Relaxed structures: Y3Ge6N11

In Y3Ge6N11, every Ge atom was replaced by Si or Sn. Each began in the structure of Y3Ge6N11, and the atoms and the lattice relaxed within its symmetry.

Y3Sn6N11 (P4bm), held on the lattice of Y3Ge6N11, relaxed in PBEsol (VASP):
{"group": "P4bm", "cell": {"a": 10.232, "c": 5.097}, "sites": [["N", "2b", 0, 0.5, 0.2051], ["N", "4c", 0.0932, 0.5932, 0.6307], ["N", "8d", 0.0904, 0.8047, 0.1386], ["N", "8d", 0.1062, 0.1847, 0.7091], ["Sn", "4c", 0.1172, 0.6172, 0.0141], ["Sn", "8d", 0.057, 0.7778, 0.5193], ["Y", "2a", 0, 0, 0.9618], ["Y", "4c", 0.1813, 0.3187, 0.022]]}
